Computed properties of K2LiScBr6 (P4/mbm)

K2LiScBr6 was built from K2LiScBr6 (I4/m) by rearranging the Li and Sc atoms into a pattern of space group P4/mbm.

The geometry is from r2SCAN (VASP, 520 eV cutoff) under symmetry constraints. Single-point runs followed with the hybrid HSE06 (Quantum ESPRESSO). Values from PBEsol (VASP) follow a separate relaxation.

Computing times, on virtual CPUs of a shared Intel Xeon server
Method | k-points | One run
r2SCAN (VASP) | 3×3×2 | not given
PBEsol (VASP) | 3×3×2 | not given
mTASK (VASP) | 3×3×2 | not given
r2SCAN+rVV10 (VASP) | 3×3×2 | not given
M06 (VASP) | 2×2×1 | not given
HSE06 (Quantum ESPRESSO) | 2×2×1 | 4.1 min on 16 CPUs
One run is the wall time to compute the 20-atom cell from scratch, at fixed geometry with those k-points, plus any analysis of its bands, orbitals and charges, which differs between methods.

The formation energy's elemental references include the Br2 molecule. Optical values are for the mean permittivity over polarisations, from direct transitions, broadened by 0.1 eV or more, and lack excitons, local fields and phonons. They have a k-mesh of their own (4×4×4), which can leave them a few per cent off. For HSE06 they come from the transitions of r2SCAN, all moved by the difference between the direct gaps, which can jump by a few tenths of an eV where that gap changes its k-point or its bands. The onset of absorption is not the band gap. In tests on known crystals, it was typically 23% too low in PBEsol and 8% too low in r2SCAN, but 9% too high with the hybrid HSE06.

data_K2LiScBr6
_symmetry_space_group_name_H-M 'P4/mbm'
_symmetry_Int_Tables_number 127
_cell_length_a 7.36
_cell_length_b 7.36
_cell_length_c 11.198
_cell_angle_alpha 90
_cell_angle_beta 90
_cell_angle_gamma 90
loop_
_atom_site_label
_atom_site_fract_x
_atom_site_fract_y
_atom_site_fract_z
Li1 0 0 0
Sc1 0 0 0.5
K1 0 0.5 0.1882
Br1 0 0 0.2699
Br2 0.2501 0.2499 0
Br3 0.1768 0.3232 0.5

Property | Method and value
Band gap (eV) | r2SCAN gives 1.59, HSE06 gives 2.45, PBEsol gives 1.29
Formation energy (eV/atom) | r2SCAN gives −2.008, PBEsol gives −1.799
Volume per atom (Å³) | r2SCAN gives 30.33, PBEsol gives 29.35
Onset of strong absorption (10 per μm), in eV | r2SCAN gives 3.31, HSE06 gives 4.13, PBEsol gives 2.93

In r2SCAN the gap is direct in this ordered cell; the valence edge is mainly Br p; the conduction edge is mainly Sc d. Local-orbital LDA in the program SIESTA disagrees on the volume per atom, giving 26.69 Å³.

At 0 K, the machine-learned potential PET-OMat-S+D3(BJ) finds it unstable, with imaginary vibration at the zone centre (down to 28i cm⁻¹). In r2SCAN another ordering, of space group I4/m, lies 50 meV/atom lower.